Relaxed structures: CsLiCrO4

Films of CsLiCrO4 with (110) faces were cut to different thicknesses. Each has the bulk's composition, and bare surfaces. Indices refer to the conventional cell of the ordered crystal (F-43m). The in-plane lattice was held at the bulk's, and all atoms relaxed.

The (110) surface of CsLiCrO4 (F-43m), 5.8 Å film, relaxed in PBE (doubtful):
14
Lattice="8.228 0 0 0 5.8181 0 0 0 18.607" pbc="T T F"
Cs 1.751 0 7.398
O 4.798 0 7.99
O 7.149 1.342 8.328
O 1.8 2.909 8.252
O 7.149 4.476 8.328
Cr 6.271 0 8.722
Li 8.108 2.909 8.673
Li 3.994 0 9.934
Cr 2.157 2.909 9.885
O 3.035 1.567 10.279
O 3.035 4.251 10.279
O 5.914 0 10.355
O 0.684 2.909 10.617
Cs 5.865 2.909 11.209

The (110) surface of CsLiCrO4 (F-43m), 8.7 Å film, relaxed in PBE (doubtful):
21
Lattice="8.228 0 0 0 5.8181 0 0 0 21.5161" pbc="T T F"
O 5.117 0 6.604
Cr 6.163 0 7.844
O 7.146 1.337 7.817
O 7.146 4.481 7.817
Cs 2.299 0 7.967
Li 7.987 2.909 8.035
O 5.257 0 9.246
O 1.138 2.909 9.383
Li 4.193 0 10.758
O 3.02 1.562 10.758
Cr 2.064 2.909 10.758
Cs 6.047 2.909 10.758
O 3.02 4.256 10.758
O 1.138 2.909 12.133
O 5.257 0 12.271
Cs 2.299 0 13.549
Li 7.987 2.909 13.481
Cr 6.163 0 13.672
O 7.146 1.337 13.699
O 7.146 4.481 13.699
O 5.117 0 14.912

The (110) surface of CsLiCrO4 (F-43m), 11.6 Å film, relaxed in PBE (doubtful):
28
Lattice="8.228 0 0 0 5.8181 0 0 0 24.4251" pbc="T T F"
O 5.177 0 7.007
Cs 2.376 0 8.069
O 7.181 1.346 8.226
Li 8.09 2.909 8.161
O 7.181 4.473 8.226
Cr 6.213 0 8.257
O 1.583 2.909 8.97
O 5.319 0 9.671
Cr 2.03 2.909 10.574
Cs 5.91 2.909 10.81
O 2.938 1.561 10.867
O 2.938 4.257 10.867
Li 4.067 0 11.08
O 0.708 2.909 11.557
O 4.822 0 12.869
Li 8.181 2.909 13.345
Cs 1.795 0 13.616
O 7.052 1.348 13.558
O 7.052 4.47 13.558
Cr 6.144 0 13.851
O 1.205 2.909 14.754
O 5.697 0 15.455
O 3.067 1.563 16.2
Cr 2.099 2.909 16.168
O 3.067 4.255 16.2
Li 3.976 0 16.264
Cs 6.49 2.909 16.356
O 1.063 2.909 17.418

The (110) surface of CsLiCrO4 (F-43m), 14.5 Å film, relaxed in PBE (doubtful):
35
Lattice="8.228 0 0 0 5.8181 0 0 0 27.3342" pbc="T T F"
O 5.126 0 6.692
Cr 6.164 0 7.939
O 7.143 1.34 7.918
O 7.143 4.478 7.918
Cs 2.312 0 8.004
Li 8.023 2.909 8.024
O 1.288 2.909 9.232
O 5.254 0 9.338
Cr 2.049 2.909 10.71
Li 4.131 0 10.821
O 2.996 1.561 10.821
Cs 6.092 2.909 10.757
O 2.996 4.257 10.821
O 0.963 2.909 11.955
O 5.234 0 12.332
Cs 2.005 0 13.667
Cr 6.198 0 13.667
O 7.154 1.347 13.667
Li 8.221 2.909 13.667
O 7.154 4.471 13.667
O 5.234 0 15.002
O 0.963 2.909 15.379
Li 4.131 0 16.513
O 2.996 1.561 16.513
O 2.996 4.257 16.513
Cr 2.049 2.909 16.624
Cs 6.092 2.909 16.577
O 5.254 0 17.996
O 1.288 2.909 18.102
Cs 2.312 0 19.33
Li 8.023 2.909 19.31
Cr 6.164 0 19.395
O 7.143 1.34 19.417
O 7.143 4.478 19.417
O 5.126 0 20.642
